Relaxed structures: Lu2V2O7

In Lu2V2O7, the spins of the V atoms were started parallel, alternating in sign from one plane of V to the next, or absent. The atoms, the lattice and the sizes of the moments relaxed in each state.

Lu2V2O7 (Fd-3m), spins ferromagnetic, relaxed in r2SCAN (VASP):
{"group": "Fd-3m", "origin": 2, "cell": {"a": 9.919}, "sites": [["Lu", "16c", 0, 0, 0], ["O", "8a", 0.125, 0.125, 0.125], ["O", "48f", 0.0819, 0.375, 0.875], ["V", "16d", 0, 0, 0.5]]}

Lu2V2O7 (Fd-3m), spins ferromagnetic, relaxed in PBEsol (VASP):
{"group": "Fd-3m", "origin": 2, "cell": {"a": 9.873}, "sites": [["Lu", "16c", 0, 0, 0], ["O", "8a", 0.125, 0.125, 0.125], ["O", "48f", 0.0802, 0.375, 0.875], ["V", "16d", 0, 0, 0.5]]}

Lu2V2O7 (Fd-3m), spins ferromagnetic, relaxed in r2SCAN-L (VASP):
{"group": "Fd-3m", "origin": 2, "cell": {"a": 9.929}, "sites": [["Lu", "16c", 0, 0, 0], ["O", "8a", 0.125, 0.125, 0.125], ["O", "48f", 0.0821, 0.375, 0.875], ["V", "16d", 0, 0, 0.5]]}

Lu2V2O7 (started in Fd-3m), spins alternating (001) planes, relaxed in r2SCAN (VASP):
{"group": "I4_1/amd", "origin": 2, "cell": {"a": 7.014, "c": 9.921}, "sites": [["Lu", "8d", 0, 0, 0.5], ["O", "4b", 0, 0.25, 0.375], ["O", "8e", 0, 0.25, 0.082], ["O", "16g", 0.2068, 0.0432, 0.875], ["V", "8c", 0, 0, 0]]}

Lu2V2O7 (started in Fd-3m), spins alternating (001) planes, relaxed in PBEsol (VASP):
{"group": "I4_1/amd", "origin": 2, "cell": {"a": 6.979, "c": 9.878}, "sites": [["Lu", "8d", 0, 0, 0.5], ["O", "4b", 0, 0.25, 0.375], ["O", "8e", 0, 0.25, 0.0807], ["O", "16g", 0.2062, 0.0438, 0.875], ["V", "8c", 0, 0, 0]]}

Lu2V2O7 (started in Fd-3m), spins alternating (001) planes, relaxed in r2SCAN-L (VASP):
{"group": "I4_1/amd", "origin": 2, "cell": {"a": 7.021, "c": 9.93}, "sites": [["Lu", "8d", 0, 0, 0.5], ["O", "4b", 0, 0.25, 0.375], ["O", "8e", 0, 0.25, 0.0824], ["O", "16g", 0.2071, 0.0429, 0.875], ["V", "8c", 0, 0, 0]]}

Lu2V2O7 (Fd-3m), no spin, relaxed in r2SCAN (VASP):
{"group": "Fd-3m", "origin": 2, "cell": {"a": 9.908}, "sites": [["Lu", "16c", 0, 0, 0], ["O", "8a", 0.125, 0.125, 0.125], ["O", "48f", 0.0791, 0.375, 0.875], ["V", "16d", 0, 0, 0.5]]}

Lu2V2O7 (Fd-3m), no spin, relaxed in PBEsol (VASP):
{"group": "Fd-3m", "origin": 2, "cell": {"a": 9.866}, "sites": [["Lu", "16c", 0, 0, 0], ["O", "8a", 0.125, 0.125, 0.125], ["O", "48f", 0.0795, 0.375, 0.875], ["V", "16d", 0, 0, 0.5]]}

Lu2V2O7 (Fd-3m), no spin, relaxed in r2SCAN-L (VASP):
{"group": "Fd-3m", "origin": 2, "cell": {"a": 9.92}, "sites": [["Lu", "16c", 0, 0, 0], ["O", "8a", 0.125, 0.125, 0.125], ["O", "48f", 0.0794, 0.375, 0.875], ["V", "16d", 0, 0, 0.5]]}
